Relaxed structures: LaTaO4

The amount of Pd in LaTaO4 was varied, by putting it in place of one Ta atom in cells of 48 and 24 atoms. In each cell the atoms and the lattice relaxed.

Pd substituting for Ta in LaTaO4 (Cmc21), 12.5% Pd, spin-polarized, relaxed in HSE06:
48
Lattice="5.8424 -7.4814 -0.0061 1.9513 7.4899 5.5877 -1.9561 -7.4828 5.5823" pbc="T T T"
O 4.088 -4.531 1.361
O 1.829 -2.505 1.525
O 1.596 0.385 2.024
O 4.2 -7.074 2.07
La 1.974 -4.748 2.705
O 3.912 -1.2 2.668
Ta 3.921 -8.767 3.015
La 5.784 -5.216 3.03
Ta 2.029 -1.245 2.989
O 0.021 -1.327 3.435
O 3.795 -10.453 4.143
O 5.681 -2.958 4.073
O 2.116 -2.859 4.173
O 3.707 -5.227 4.27
O 0.139 -4.972 4.327
O 2.065 2.497 4.337
O 0.319 -7.842 4.823
O 2.298 -0.368 4.814
O 5.549 -0.43 4.894
O 3.59 -7.99 4.974
O 3.879 -13.756 5.426
La 0.071 -2.745 5.439
O 5.836 -6.29 5.483
La 1.896 4.755 5.485
La 1.938 -9.935 5.677
La 3.95 -2.368 5.731
Ta -0.029 -6.211 5.814
Ta 1.942 1.255 5.822
Ta 5.834 1.273 5.796
Ta 3.856 -6.264 5.856
O 1.908 -6.109 6.236
O 3.902 1.346 6.24
O 4.033 -4.529 6.913
O 4.121 -9.59 7.025
O -0.23 -4.584 6.972
O 1.802 2.858 6.979
O 1.842 -2.501 7.131
O 5.99 -2.343 7.069
O 1.614 0.372 7.606
O 4.15 -6.942 7.744
La 1.955 -4.742 8.293
O 3.895 -1.216 8.357
La 5.789 -5.114 8.551
Ta 1.902 -1.243 8.621
Pd 3.9 -8.693 8.672
O -0.009 -1.323 9.039
O 2.039 -2.856 9.785
O 3.715 -5.058 9.897

Pd substituting for Ta in LaTaO4 (Cmc21), 12.5% Pd, spin-polarized, relaxed in PBEsol:
48
Lattice="5.8346 -7.4532 -0.0085 1.9544 7.4681 5.554 -1.9538 -7.4531 5.5363" pbc="T T T"
O 4.059 -4.509 1.336
O 1.814 -2.509 1.518
O 1.575 0.392 2.018
O 4.235 -7.043 2.052
O 3.899 -1.209 2.607
La 1.954 -4.706 2.682
Ta 3.909 -8.736 2.989
La 5.79 -5.138 2.976
Ta 2.002 -1.243 2.988
O 0.019 -1.325 3.428
O 3.764 -10.407 4.13
O 5.663 -2.962 4.072
O 3.711 -5.155 4.217
O 2.104 -2.851 4.171
O 0.128 -4.92 4.289
O 2.064 2.519 4.305
O 0.357 -7.818 4.789
O 2.331 -0.366 4.792
O 3.561 -7.921 4.895
O 5.541 -0.439 4.853
O 3.881 -13.703 5.362
O 5.831 -6.271 5.412
La 1.907 4.746 5.449
La 0.029 -2.701 5.457
La 1.969 -9.817 5.718
La 3.942 -2.344 5.699
Ta -0.022 -6.181 5.767
Ta 3.863 -6.202 5.794
Ta 1.94 1.26 5.789
Ta 5.829 1.266 5.764
O 1.917 -6.078 6.184
O 3.899 1.335 6.213
O -0.197 -4.566 6.943
O 4.041 -4.51 6.883
O 1.807 2.87 6.945
O 4.093 -9.668 6.974
O 5.989 -2.36 7.012
O 1.857 -2.512 7.072
O 1.578 0.391 7.566
O 4.158 -6.957 7.672
La 1.95 -4.711 8.234
O 3.897 -1.172 8.223
La 5.801 -5.071 8.511
Pd 3.896 -8.691 8.572
Ta 1.922 -1.244 8.562
O 0.003 -1.35 8.958
O 2.072 -2.845 9.733
O 3.714 -5.088 9.767

Pd substituting for Ta in LaTaO4 (Cmc21), 12.5% Pd, spin-polarized, relaxed in r2SCAN:
48
Lattice="5.8705 -7.4352 -0.0016 1.966 7.4445 5.6012 -1.9685 -7.4424 5.6017" pbc="T T T"
O 4.094 -4.495 1.375
O 1.834 -2.5 1.529
O 1.63 0.403 2.044
O 4.196 -7.022 2.087
La 1.971 -4.755 2.724
O 3.918 -1.202 2.682
Ta 3.932 -8.725 3.022
La 5.828 -5.171 3.013
Ta 2.024 -1.248 2.996
O 0.016 -1.305 3.423
O 5.72 -2.966 4.093
O 3.819 -10.394 4.167
O 2.104 -2.863 4.183
O 3.75 -5.149 4.299
O 0.121 -4.936 4.341
O 2.068 2.487 4.349
O 2.296 -0.386 4.841
O 0.3 -7.818 4.858
O 5.597 -0.441 4.908
O 3.624 -7.935 4.987
O 3.899 -13.686 5.489
O 5.867 -6.265 5.537
La 0.057 -2.674 5.493
La 1.914 4.765 5.497
La 1.951 -9.863 5.713
La 3.964 -2.38 5.711
Ta -0.027 -6.17 5.828
Ta 1.954 1.25 5.838
Ta 5.869 1.268 5.813
Ta 3.882 -6.209 5.87
O 1.921 -6.075 6.221
O 3.926 1.333 6.226
O 4.108 -9.581 7.042
O -0.212 -4.541 7.001
O 4.05 -4.499 6.953
O 1.824 2.862 6.995
O 1.877 -2.498 7.146
O 6.003 -2.356 7.093
O 1.658 0.388 7.646
O 4.134 -6.89 7.782
La 1.966 -4.765 8.338
O 3.92 -1.198 8.41
La 5.836 -5.072 8.57
Ta 1.927 -1.253 8.64
Pd 3.915 -8.661 8.672
O 0.001 -1.321 9.022
O 2.047 -2.864 9.811
O 3.759 -5.021 9.93

Pd substituting for Ta in LaTaO4 (Cmc21), 25% Pd, spin-polarized, relaxed in HSE06:
24
Lattice="-3.8986 -0.0447 -5.6144 3.8977 -0.1025 -5.6126 -1.8959 -7.3815 -0.0965" pbc="T T T"
O -1.926 -6.265 -10.711
La -1.939 -4.754 -8.524
Ta -1.861 -1.307 -8.151
O 0.004 -1.082 -7.924
O 0.036 -5.391 -7.198
O -3.943 -5.02 -7.065
O 1.734 -3.043 -6.991
O -1.777 -2.965 -6.947
O -2.224 -0.486 -6.31
O 2.133 -0.636 -6.186
La -3.896 -2.462 -5.712
Ta -3.919 -6.125 -5.57
O -1.97 -6.289 -5.5
Ta 0.035 -6.219 -5.527
La 0.009 -2.226 -5.411
O 0.003 -4.493 -4.498
O -3.88 -4.562 -4.378
O -2.066 -2.422 -4.062
O 2.1 -2.505 -4.007
O -3.474 -7.065 -3.574
O -0.217 -7.055 -3.626
La -1.94 -4.687 -3.01
O 0 -1.781 -2.52
Pd -1.918 -1.331 -2.441

Pd substituting for Ta in LaTaO4 (Cmc21), 25% Pd, spin-polarized, relaxed in PBEsol:
24
Lattice="-3.9001 -0.0758 -5.5624 3.8969 -0.1158 -5.5596 -1.9119 -7.2482 -0.1267" pbc="T T T"
O -1.952 -6.227 -10.563
La -1.942 -4.805 -8.385
Ta -1.845 -1.334 -8.082
O 0.008 -0.996 -7.873
O 0.087 -5.253 -7.154
O -3.981 -4.908 -6.96
O -1.749 -2.96 -6.885
O 1.67 -3.011 -6.936
O -2.284 -0.531 -6.262
O 2.18 -0.635 -6.169
La -3.925 -2.526 -5.714
O -1.957 -6.17 -5.62
Ta -3.93 -6.093 -5.452
Ta 0.034 -6.094 -5.486
La 0.003 -2.134 -5.302
O 0.003 -4.385 -4.466
O -3.895 -4.485 -4.308
O -2.104 -2.409 -4.066
O 2.104 -2.481 -3.995
O -3.45 -6.949 -3.627
O -0.333 -6.899 -3.602
La -1.928 -4.694 -2.991
O -0.01 -1.844 -2.581
Pd -1.92 -1.303 -2.465

Pd substituting for Ta in LaTaO4 (Cmc21), 25% Pd, spin-polarized, relaxed in r2SCAN:
24
Lattice="-3.9176 -0.0631 -5.6219 3.9101 -0.1139 -5.6158 -1.9097 -7.3107 -0.1182" pbc="T T T"
O -1.95 -6.262 -10.7
La -1.95 -4.804 -8.496
Ta -1.855 -1.325 -8.167
O -0.004 -1 -7.953
O 0.058 -5.335 -7.211
O -3.982 -4.957 -7.04
O -1.761 -2.962 -6.965
O 1.687 -3.026 -7.013
O -2.273 -0.507 -6.335
O 2.168 -0.639 -6.205
La -3.93 -2.494 -5.749
O -1.977 -6.249 -5.603
Ta -3.944 -6.113 -5.551
Ta 0.038 -6.16 -5.536
La 0.005 -2.164 -5.378
O 0.004 -4.441 -4.518
O -3.906 -4.538 -4.367
O -2.102 -2.414 -4.096
O 2.119 -2.492 -4.017
O -3.459 -7.001 -3.628
O -0.289 -6.973 -3.639
La -1.941 -4.693 -3.016
O -0.005 -1.837 -2.575
Pd -1.924 -1.304 -2.478
